Relaxed structures: RbLiPdF6

In RbLiPdF6, every Rb atom was replaced by Na, K or Cs. Each began in the structure of RbLiPdF6, and the atoms and the lattice relaxed within its symmetry.

RbLiPdF6 (P312), relaxed in mBEEF (VASP):
{"group": "P312", "cell": {"a": 5.205, "c": 6.204}, "sites": [["F", "6l", 0.3746, 0.0177, 0.6734], ["Li", "1d", "1/3", "2/3", 0.5], ["Pd", "1f", "2/3", "1/3", 0.5], ["Rb", "1a", 0, 0, 0]]}

NaLiPdF6 (P312), relaxed in PBEsol (our DFT code):
{"group": "P312", "cell": {"a": 5.154, "c": 4.993}, "sites": [["F", "6l", 0.3652, 0.0168, 0.7132], ["Li", "1d", "1/3", "2/3", 0.5], ["Na", "1a", 0, 0, 0], ["Pd", "1f", "2/3", "1/3", 0.5]]}

NaLiPdF6 (P312), relaxed in mBEEF (VASP):
{"group": "P312", "cell": {"a": 5.125, "c": 4.866}, "sites": [["F", "6l", 0.3637, 0.0144, 0.7177], ["Li", "1d", "1/3", "2/3", 0.5], ["Na", "1a", 0, 0, 0], ["Pd", "1f", "2/3", "1/3", 0.5]]}

KLiPdF6 (P312), relaxed in PBEsol (our DFT code):
{"group": "P312", "cell": {"a": 5.225, "c": 5.785}, "sites": [["F", "6l", 0.3732, 0.0199, 0.6857], ["K", "1a", 0, 0, 0], ["Li", "1d", "1/3", "2/3", 0.5], ["Pd", "1f", "2/3", "1/3", 0.5]]}

KLiPdF6 (P312), relaxed in mBEEF (VASP):
{"group": "P312", "cell": {"a": 5.188, "c": 5.812}, "sites": [["F", "6l", 0.3728, 0.0169, 0.6845], ["K", "1a", 0, 0, 0], ["Li", "1d", "1/3", "2/3", 0.5], ["Pd", "1f", "2/3", "1/3", 0.5]]}

CsLiPdF6 (P312), relaxed in PBEsol (our DFT code):
{"group": "P312", "cell": {"a": 5.277, "c": 6.52}, "sites": [["Cs", "1a", 0, 0, 0], ["F", "6l", 0.3773, 0.0222, 0.6653], ["Li", "1d", "1/3", "2/3", 0.5], ["Pd", "1f", "2/3", "1/3", 0.5]]}

CsLiPdF6 (P312), relaxed in r2SCAN+D3(BJ)-ATM (our DFT code):
{"group": "P312", "cell": {"a": 5.193, "c": 6.635}, "sites": [["Cs", "1a", 0, 0, 0], ["F", "6l", 0.3731, 0.0179, 0.663], ["Li", "1d", "1/3", "2/3", 0.5], ["Pd", "1f", "2/3", "1/3", 0.5]]}

CsLiPdF6 (P312), relaxed in mBEEF (VASP):
{"group": "P312", "cell": {"a": 5.225, "c": 6.656}, "sites": [["Cs", "1a", 0, 0, 0], ["F", "6l", 0.3762, 0.0186, 0.6619], ["Li", "1d", "1/3", "2/3", 0.5], ["Pd", "1f", "2/3", "1/3", 0.5]]}

KLiPdF6 (P312), held on the lattice of RbLiPdF6, relaxed in r2SCAN (our DFT code):
{"group": "P312", "cell": {"a": 5.204, "c": 6.208}, "sites": [["F", "6l", 0.3714, 0.0203, 0.6754], ["K", "1a", 0, 0, 0], ["Li", "1d", "1/3", "2/3", 0.5], ["Pd", "1f", "2/3", "1/3", 0.5]]}

KLiPdF6 (P312), held on the lattice of RbLiPdF6, relaxed in PBEsol (our DFT code):
{"group": "P312", "cell": {"a": 5.25, "c": 6.129}, "sites": [["F", "6l", 0.3741, 0.0227, 0.6772], ["K", "1a", 0, 0, 0], ["Li", "1d", "1/3", "2/3", 0.5], ["Pd", "1f", "2/3", "1/3", 0.5]]}

KLiPdF6 (P312), held on the lattice of RbLiPdF6, relaxed in mBEEF (VASP):
{"group": "P312", "cell": {"a": 5.205, "c": 6.204}, "sites": [["F", "6l", 0.3727, 0.0196, 0.6751], ["K", "1a", 0, 0, 0], ["Li", "1d", "1/3", "2/3", 0.5], ["Pd", "1f", "2/3", "1/3", 0.5]]}
